Relaxed structures from a DFT study of Cl on O's site in BaTiO3 (R3m)

They can include metastable forms and reference structures, such as a clean host or a free molecule. Learned potentials proposed many of the starting structures, and made any amorphous part.

A periodic cell (Ba12ClO35Ti12, charge +1), relaxed in r2SCAN:
60
Lattice="-5.6797 6.5584 -4.6628 2.8399 8.198 4.6628 5.6797 6.5584 -4.6628" pbc="T T T"
Ba -0.016 9.833 -6.983
O 0.072 14.702 -6.951
O -2.821 9.803 -6.921
O 2.833 9.815 -6.885
O -1.371 12.32 -6.907
O 1.419 12.293 -6.914
Ti -0.049 13.169 -5.895
Ba -2.798 11.492 -4.676
Ba 2.799 11.492 -4.689
O -2.841 6.526 -4.567
O 2.839 6.526 -4.574
Ba -0.007 6.611 -4.629
O -4.161 8.966 -4.647
O -1.368 9.035 -4.571
O 4.37 8.992 -4.616
O 0.011 11.46 -4.568
O 1.451 13.939 -4.565
Ba 0.081 16.354 -4.556
O 2.842 16.35 -4.561
O 1.428 9.053 -4.542
O 4.241 13.913 -4.533
Ti 5.854 9.741 -3.728
Ti -0.002 9.859 -3.565
Ti -2.99 4.991 -3.491
Ti 2.838 14.729 -3.548
Ba -0.015 3.282 -2.327
Ba 2.772 8.114 -2.341
Ba -2.796 8.193 -2.302
O -4.195 10.621 -2.292
O -2.845 13.076 -2.252
Ba -0.082 13.137 -2.342
Ba 5.729 13.2 -2.334
O -1.378 15.585 -2.262
O 1.405 5.747 -2.244
O -1.395 5.753 -2.22
O 0.005 8.162 -2.217
Cl 4.275 10.64 -2.23
O -1.439 10.672 -2.239
O 1.377 10.717 -2.179
O 2.775 13.121 -2.179
O 1.421 15.575 -2.243
O 4.291 15.591 -2.221
Ti -2.867 11.454 -1.27
Ti 0.024 16.377 -1.263
Ti 0 6.533 -1.236
Ti 5.678 16.408 -1.237
Ti 2.53 11.644 -1.039
O 0.082 4.845 0.05
O 4.249 7.421 0.042
Ba -0.069 9.817 0.028
Ba 8.481 14.718 -0.022
O 1.458 7.396 0.087
O 2.793 9.844 0.113
O -1.411 12.319 0.108
O 1.35 12.327 0.145
O 4.231 12.331 0.116
O 7.049 12.287 0.058
Ti 2.814 8.242 1.071
Ti 5.641 13.086 1.065
O 1.399 9.03 2.405

A periodic cell (Ba26ClO77Ti26, charge +1), relaxed in r2SCAN:
130
Lattice="-2.8399 11.4772 -4.6628 -8.5196 -1.6396 -9.3255 -5.6797 6.5584 9.3255" pbc="T T T"
O -9.916 4.115 -11.558
O -9.953 9.014 -11.557
Ti -11.35 9.846 -10.594
O -8.446 3.199 -9.284
Ba -8.531 8.193 -9.323
O -9.974 5.726 -9.198
O -11.363 8.167 -9.224
O -12.806 10.703 -9.248
O -9.911 10.669 -9.225
O -7.122 10.67 -9.221
Ti -8.353 1.545 -8.4
Ti -11.378 6.569 -8.238
Ti -8.511 11.463 -8.232
O -7.033 2.431 -6.951
Ba -8.482 5.008 -6.995
Ba -11.369 9.841 -6.997
Ba -5.7 9.826 -6.977
O -8.462 -0.055 -6.947
Cl -9.924 2.445 -6.894
O -5.693 4.888 -6.902
O -12.82 7.409 -6.897
O -9.918 7.403 -6.892
O -7.129 7.402 -6.899
O -8.518 9.825 -6.899
O -12.751 12.315 -6.89
O -9.956 12.313 -6.878
O -11.44 4.926 -6.829
Ti -5.697 3.261 -5.933
Ti -8.529 8.216 -5.903
Ti -11.365 13.117 -5.885
Ti -11.661 3.453 -5.693
Ba -5.693 6.549 -4.66
Ba -11.375 6.624 -4.652
Ba -14.206 11.483 -4.664
Ba -8.523 11.48 -4.656
O -5.678 1.609 -4.56
O -7.154 4.093 -4.59
O -4.244 4.118 -4.564
O -8.529 6.532 -4.575
O -9.958 9.046 -4.576
O -7.082 9.031 -4.569
O -4.288 9.021 -4.564
O -12.756 9.052 -4.576
O -5.676 11.446 -4.568
O -11.353 11.465 -4.568
O -15.593 13.94 -4.561
O -12.793 13.941 -4.554
O -9.898 13.959 -4.555
Ba -8.453 1.597 -4.542
O -9.979 4.136 -4.534
Ti -8.552 4.911 -3.594
Ti -2.855 4.932 -3.594
Ti -5.681 9.818 -3.583
Ti -11.358 9.856 -3.584
Ti -14.2 14.752 -3.573
Ba -14.202 8.227 -2.38
Ba -11.368 3.268 -2.276
Ba -5.693 3.29 -2.334
O -11.346 8.169 -2.258
Ba -8.515 8.198 -2.336
Ba -2.838 8.203 -2.324
O -12.794 10.679 -2.251
Ba -5.73 13.024 -2.323
Ba -11.361 13.119 -2.324
O -4.223 0.844 -2.221
O -8.519 3.248 -2.229
O -2.837 3.247 -2.226
O -9.936 5.74 -2.248
O -12.752 5.751 -2.247
O -7.072 5.755 -2.24
O -4.287 5.755 -2.236
O -5.682 8.179 -2.241
O -9.919 10.676 -2.243
O -7.133 10.663 -2.235
O -4.235 10.672 -2.237
O -14.2 13.084 -2.225
O -8.517 13.092 -2.234
O -12.761 15.585 -2.229
Ti -11.334 6.543 -1.291
Ti -5.696 6.569 -1.257
Ti -14.19 11.474 -1.255
Ti -2.869 1.667 -1.214
Ti -8.53 11.471 -1.247
O -1.313 2.427 0.036
Ba -8.519 4.918 -0.003
Ba -2.872 4.955 -0.045
O -12.686 7.325 0.023
Ba -5.678 9.845 -0.002
Ba -11.325 9.858 -0.018
Ba -8.573 14.732 0.032
O -4.243 2.489 0.116
O -11.344 4.872 0.092
O -5.675 4.894 0.103
O -9.9 7.392 0.083
O -7.123 7.398 0.089
O -4.242 7.394 0.1
O -8.522 9.821 0.087
O -12.761 12.31 0.097
O -9.972 12.309 0.095
O -7.081 12.315 0.09
O -11.369 14.73 0.098
O -5.735 14.766 0.135
Ti -5.69 3.296 1.101
Ti -8.532 8.207 1.071
Ti -11.366 13.117 1.086
Ti -5.693 13.137 1.072
Ba -11.326 6.537 2.342
Ba -5.75 6.605 2.319
Ba -8.53 11.48 2.332
O -7.133 4.113 2.428
O -8.529 6.53 2.429
O -9.954 9.034 2.42
O -7.086 9.047 2.423
O -5.69 11.467 2.418
O -9.931 13.943 2.429
O -7.136 13.943 2.436
O -8.54 16.364 2.437
O -4.303 4.158 2.493
Ti -8.531 4.912 3.414
Ti -5.698 9.869 3.397
Ti -8.528 14.744 3.414
Ba -8.556 8.222 4.653
Ba -8.515 17.984 4.666
O -7.095 5.761 4.771
O -4.336 5.774 4.814
O -5.707 8.174 4.767
O -7.131 10.678 4.755
O -8.532 13.095 4.76
Ti -5.818 6.633 5.831
O -7.114 7.38 7.074

A periodic cell (Ba12ClO35Ti12, charge +1), relaxed in HSE06:
60
Lattice="-5.6797 6.5584 -4.6628 2.8399 8.198 4.6628 5.6797 6.5584 -4.6628" pbc="T T T"
O -2.823 9.792 -6.907
O 2.834 9.797 -6.866
O -1.356 12.325 -6.893
O 1.424 12.288 -6.903
O 0.075 14.684 -6.938
Ti -0.044 13.165 -5.941
Ba -2.797 11.5 -4.697
Ba 2.796 11.493 -4.703
O 2.842 6.509 -4.557
Ba -0.004 6.624 -4.644
O -4.162 8.968 -4.631
O -1.353 9.045 -4.552
O 4.394 8.99 -4.609
Ba 0.088 16.352 -4.567
O -2.847 6.51 -4.547
O 1.421 9.063 -4.512
O 0.009 11.446 -4.55
O 1.462 13.944 -4.548
O 4.229 13.913 -4.503
O 2.844 16.33 -4.54
Ti 5.847 9.746 -3.759
Ti -0.006 9.866 -3.598
Ti 2.832 14.728 -3.582
Ti -2.994 4.997 -3.528
Ba 2.769 8.108 -2.357
Ba -0.09 13.147 -2.366
Ba -2.794 8.192 -2.319
O -4.181 10.621 -2.275
Ba 5.733 13.203 -2.346
Ba 2.826 18.031 -2.337
O -1.384 5.756 -2.2
O 1.398 5.756 -2.231
O 0.002 8.146 -2.194
Cl 4.28 10.638 -2.219
O -1.449 10.676 -2.218
O -2.846 13.059 -2.236
O -1.369 15.592 -2.249
O 1.405 15.588 -2.222
O 4.303 15.598 -2.198
O 1.375 10.736 -2.148
O 2.754 13.118 -2.149
Ti 0.001 6.529 -1.275
Ti -2.867 11.454 -1.308
Ti 0.009 16.39 -1.296
Ti 5.681 16.409 -1.274
Ti 2.503 11.667 -1.057
Ba -0.071 9.813 0.012
Ba 8.479 14.715 -0.042
O 0.093 4.826 0.057
O 1.468 7.4 0.105
O 4.245 7.427 0.051
O 2.789 9.832 0.13
O -1.402 12.326 0.129
O 4.238 12.337 0.132
O 7.036 12.289 0.075
O 1.354 12.326 0.158
Ti 2.814 8.248 1.028
Ti 5.639 13.086 1.026
Ba 2.826 11.481 2.315
O 1.389 9.029 2.419

A periodic cell (Ba12ClO35Ti12, net moment 1 μB), relaxed in HSE06:
60
Lattice="-5.6797 6.5584 -4.6628 2.8399 8.198 4.6628 5.6797 6.5584 -4.6628" pbc="T T T"
O -2.829 9.805 -6.903
O 2.84 9.796 -6.859
O -1.36 12.331 -6.896
O 1.422 12.294 -6.904
O 0.062 14.695 -6.945
Ti -0.038 13.17 -5.937
Ba -0.005 6.625 -4.653
Ba -2.785 11.494 -4.678
Ba 2.796 11.492 -4.708
O 2.84 6.527 -4.553
O -4.175 8.967 -4.63
O -1.376 9.025 -4.572
O 4.387 8.989 -4.606
O 0.001 11.444 -4.582
O 1.454 13.958 -4.593
Ba 0.101 16.349 -4.551
O 2.843 16.388 -4.576
O -2.848 6.522 -4.548
O 1.424 9.045 -4.548
O 4.245 13.922 -4.535
Ti 5.847 9.739 -3.745
Ti 0.052 9.897 -3.572
Ti -2.972 4.997 -3.531
Ti 2.833 14.647 -3.535
Ba -0.054 13.133 -2.355
Ba 2.765 8.11 -2.345
Ba -2.785 8.194 -2.31
O -4.193 10.617 -2.28
O 1.317 10.666 -2.267
O 2.741 13.223 -2.276
Ba 5.744 13.203 -2.338
Ba 2.828 18.027 -2.344
O -1.386 5.755 -2.187
O 1.404 5.752 -2.223
O 0.003 8.123 -2.205
O -1.457 10.669 -2.236
Cl 4.273 10.653 -2.223
O -2.841 13.053 -2.221
O -1.366 15.59 -2.248
O 1.403 15.614 -2.238
O 4.316 15.606 -2.215
Ti 0.003 6.534 -1.26
Ti -2.863 11.404 -1.276
Ti 0.045 16.409 -1.268
Ti 5.677 16.407 -1.265
Ti 2.523 11.616 -0.997
Ba -0.07 9.807 0.006
O 0.087 4.818 0.062
O 1.468 7.373 0.115
O 4.257 7.416 0.051
O 2.748 9.793 0.139
O -1.39 12.329 0.127
O 7.024 12.302 0.079
O 4.239 12.365 0.138
O 1.35 12.364 0.198
Ti 5.637 13.097 1.042
Ti 2.823 8.228 1.065
Ba 2.837 11.474 2.329
O 1.399 9.018 2.426
Ba 2.81 8.149 4.618

A periodic cell (Ba12ClO35Ti12, charge +1), relaxed in DD-RSH-CAM:
60
Lattice="-5.6797 6.5584 -4.6628 2.8399 8.198 4.6628 5.6797 6.5584 -4.6628" pbc="T T T"
O -2.825 9.788 -6.908
O 2.833 9.79 -6.862
O -1.347 12.329 -6.889
O 1.423 12.29 -6.904
O 0.08 14.678 -6.939
Ti -0.036 13.165 -5.948
Ba -2.792 11.503 -4.702
Ba 2.795 11.494 -4.711
O 2.843 6.502 -4.555
Ba -0.005 6.628 -4.646
O -4.161 8.969 -4.636
O 4.407 8.99 -4.61
Ba 0.091 16.35 -4.568
O -2.85 6.504 -4.543
O -1.346 9.051 -4.548
O 1.417 9.068 -4.504
O 0.011 11.443 -4.547
O 1.464 13.946 -4.546
O 4.221 13.915 -4.495
O 2.842 16.322 -4.537
Ti 5.854 9.745 -3.763
Ti -0.005 9.871 -3.598
Ti 2.827 14.728 -3.581
Ti -2.992 4.996 -3.533
Ba 2.769 8.102 -2.361
Ba -0.092 13.15 -2.369
Ba 5.735 13.207 -2.35
Ba -2.789 8.19 -2.321
O -4.175 10.62 -2.277
Ba 2.825 18.03 -2.34
O -1.378 5.759 -2.195
O 1.396 5.757 -2.229
O 0.003 8.137 -2.188
Cl 4.278 10.64 -2.222
O -1.454 10.677 -2.216
O -2.847 13.05 -2.233
O -1.367 15.596 -2.25
O 1.398 15.592 -2.22
O 4.308 15.601 -2.194
O 1.374 10.744 -2.142
O 2.746 13.117 -2.144
Ti 0.005 6.526 -1.278
Ti -2.867 11.453 -1.313
Ti 0.003 16.393 -1.298
Ti 5.684 16.408 -1.277
Ti 2.497 11.672 -1.057
Ba -0.074 9.812 0.01
Ba 8.478 14.71 -0.045
O 0.1 4.817 0.055
O 1.472 7.402 0.107
O 4.239 7.434 0.053
O 2.784 9.828 0.132
O -1.399 12.329 0.134
O 4.238 12.342 0.134
O 7.026 12.289 0.075
O 1.35 12.329 0.157
Ti 2.815 8.251 1.023
Ti 5.635 13.084 1.022
Ba 2.823 11.483 2.309
O 1.384 9.03 2.421

A periodic cell (Ba12ClO35Ti12, net moment 1 μB), relaxed in DD-RSH-CAM:
60
Lattice="-5.6797 6.5584 -4.6628 2.8399 8.198 4.6628 5.6797 6.5584 -4.6628" pbc="T T T"
O -2.826 9.799 -6.903
O 2.844 9.792 -6.856
O -1.353 12.338 -6.893
O 1.423 12.297 -6.903
O 0.069 14.688 -6.946
Ti -0.03 13.168 -5.946
Ba -0.004 6.634 -4.661
Ba -2.78 11.491 -4.677
Ba 2.803 11.49 -4.709
O 2.844 6.524 -4.551
O -4.174 8.969 -4.629
O -1.373 9.026 -4.57
O 4.402 8.99 -4.605
O 0.004 11.443 -4.582
O 1.453 13.964 -4.589
Ba 0.089 16.352 -4.564
O 2.833 16.389 -4.575
O -2.847 6.513 -4.543
O 1.424 9.046 -4.546
O 4.237 13.926 -4.531
Ti 5.851 9.738 -3.746
Ti 0.06 9.904 -3.576
Ti -2.974 4.994 -3.536
Ti 2.83 14.646 -3.54
Ba -0.065 13.128 -2.355
Ba 2.766 8.118 -2.35
Ba -2.773 8.194 -2.313
O -4.19 10.617 -2.279
O 1.292 10.661 -2.275
O 2.742 13.235 -2.283
Ba 5.739 13.201 -2.343
Ba 2.835 18.026 -2.338
O -1.379 5.75 -2.186
O 1.406 5.756 -2.218
O 0.008 8.107 -2.197
O -1.467 10.668 -2.236
Cl 4.265 10.653 -2.224
O -2.846 13.047 -2.217
O -1.359 15.593 -2.246
O 1.392 15.619 -2.24
O 4.325 15.612 -2.212
Ti 0.003 6.525 -1.263
Ti -2.862 11.401 -1.283
Ti 0.039 16.415 -1.264
Ti 5.68 16.411 -1.268
Ti 2.523 11.626 -0.99
Ba -0.082 9.804 -0.003
O 0.095 4.809 0.063
O 1.473 7.376 0.119
O 4.251 7.418 0.055
O 2.75 9.784 0.146
O -1.392 12.334 0.137
O 7.018 12.304 0.083
O 4.245 12.378 0.149
O 1.337 12.355 0.193
Ti 5.637 13.101 1.04
Ti 2.824 8.226 1.059
Ba 2.837 11.47 2.331
O 1.393 9.017 2.427
Ba 2.812 8.15 4.61
